Relaxed structures: Ag3Sn

Films of Ag3Sn with (100) faces were cut to different thicknesses. Each has the bulk's composition, and bare surfaces. The in-plane lattice was held at the bulk's, and all atoms relaxed.

Ag3Sn (Pmmn), relaxed in LDA (CP2K):
{"group": "Pmmn", "origin": 2, "cell": {"a": 4.747, "b": 5.882, "c": 5.093}, "sites": [["Ag", "2b", 0.25, 0.75, 0.6743], ["Ag", "4e", 0.25, 0.5012, 0.1633], ["Sn", "2a", 0.25, 0.25, 0.6677]]}

The (100) surface of Ag3Sn (Pmmn), 4.8 Å film, relaxed in r2SCAN (VASP):
8
Lattice="6.0051 0 0 0 5.1827 0 0 0 15.3934" pbc="T T F"
Sn 3.003 3.53 6.396
Ag 1.49 0.894 6.515
Ag 4.515 0.894 6.515
Ag 0 3.447 6.507
Ag 3.003 1.736 8.887
Ag 1.512 4.289 8.878
Ag 4.493 4.289 8.878
Sn 0 1.653 8.997

The (100) surface of Ag3Sn (Pmmn), 4.8 Å film, relaxed in LDA (CP2K):
8
Lattice="5.8823 0 0 0 5.0936 0 0 0 15.3934" pbc="T T F"
Sn 2.941 3.45 6.406
Ag 1.451 0.868 6.534
Ag 4.431 0.868 6.534
Ag 0 3.394 6.543
Ag 2.941 1.699 8.851
Ag 1.49 4.225 8.859
Ag 4.392 4.225 8.859
Sn 0 1.643 8.988

The (100) surface of Ag3Sn (Pmmn), 7.2 Å film, relaxed in r2SCAN (VASP):
12
Lattice="6.0051 0 0 0 5.1827 0 0 0 17.7867" pbc="T T F"
Sn 3.003 3.441 6.348
Ag 1.525 0.851 6.504
Ag 4.48 0.851 6.504
Ag 0 3.494 6.517
Sn 0 1.675 8.893
Ag 3.003 1.786 8.893
Ag 1.562 4.324 8.893
Ag 4.443 4.324 8.893
Ag 1.525 0.851 11.283
Ag 4.48 0.851 11.283
Ag 0 3.494 11.27
Sn 3.003 3.441 11.439

The (100) surface of Ag3Sn (Pmmn), 7.2 Å film, relaxed in LDA (CP2K):
12
Lattice="5.8823 0 0 0 5.0936 0 0 0 17.7867" pbc="T T F"
Sn 2.941 3.383 6.385
Ag 1.48 0.838 6.548
Ag 4.402 0.838 6.548
Ag 0 3.433 6.559
Sn 0 1.662 8.893
Ag 2.941 1.739 8.893
Ag 1.528 4.248 8.893
Ag 4.354 4.248 8.893
Ag 1.48 0.838 11.238
Ag 4.402 0.838 11.238
Ag 0 3.433 11.227
Sn 2.941 3.383 11.402

The (100) surface of Ag3Sn (Pmmn), 9.6 Å film, relaxed in r2SCAN (VASP):
16
Lattice="6.0051 0 0 0 5.1827 0 0 0 20.1801" pbc="T T F"
Sn 3.003 3.485 6.402
Ag 1.514 0.876 6.491
Ag 4.491 0.876 6.491
Ag 0 3.52 6.472
Sn 0 1.716 8.826
Ag 3.003 1.734 8.923
Ag 1.54 4.325 8.898
Ag 4.465 4.325 8.898
Ag 1.463 0.858 11.282
Ag 4.543 0.858 11.282
Ag 0 3.449 11.257
Sn 3.003 3.467 11.354
Ag 3.003 1.663 13.708
Ag 1.489 4.307 13.689
Ag 4.516 4.307 13.689
Sn 0 1.697 13.778

The (100) surface of Ag3Sn (Pmmn), 9.6 Å film, relaxed in LDA (CP2K):
16
Lattice="5.8823 0 0 0 5.0936 0 0 0 20.1801" pbc="T T F"
Sn 2.941 3.422 6.438
Ag 1.472 0.86 6.559
Ag 4.41 0.86 6.559
Ag 0 3.456 6.551
Sn 0 1.697 8.87
Ag 2.941 1.697 8.927
Ag 1.508 4.255 8.916
Ag 4.375 4.255 8.916
Ag 1.433 0.839 11.264
Ag 4.449 0.839 11.264
Ag 0 3.397 11.253
Sn 2.941 3.397 11.31
Ag 2.941 1.638 13.629
Ag 1.469 4.234 13.621
Ag 4.413 4.234 13.621
Sn 0 1.671 13.742
